Relaxed structures: HfTiN2

One point defect at a time was put into HfTiN2: N vacancy (next to 2 Hf and 4 Ti); Ti vacancy. The perfect cell has 32 atoms. Its lattice was held, and the atoms relaxed.

A neutral N vacancy (next to 2 Hf and 4 Ti) in HfTiN2 (P4/mmm), 32-atom cell, relaxed in PBEsol (VASP):
{"group": "I4/mmm", "cell": {"a": 8.756, "c": 8.722}, "sites": [["Hf", "4d", 0, 0.5, 0.25], ["Hf", "4e", 0, 0, 0.2437], ["Hf", "8f", 0.25, 0.25, 0.25], ["N", "2a", 0, 0, 0], ["N", "4c", 0, 0.5, 0], ["N", "8h", 0.2493, 0.2493, 0.5], ["N", "16n", 0, 0.2494, 0.2516], ["Ti", "8i", 0, 0.2498, 0], ["Ti", "8j", 0, 0.264, 0.5]]}

A neutral Ti vacancy in HfTiN2 (P4/mmm), 32-atom cell, relaxed in PBEsol (VASP):
{"group": "I4/mmm", "cell": {"a": 8.756, "c": 8.722}, "sites": [["Hf", "16n", 0, 0.2477, 0.2463], ["N", "4d", 0, 0.5, 0.25], ["N", "4e", 0, 0, 0.2596], ["N", "8f", 0.25, 0.25, 0.25], ["N", "8i", 0, 0.2608, 0], ["N", "8j", 0, 0.2491, 0.5], ["Ti", "2b", 0, 0, 0.5], ["Ti", "4c", 0, 0.5, 0], ["Ti", "8h", 0.2482, 0.2482, 0]]}
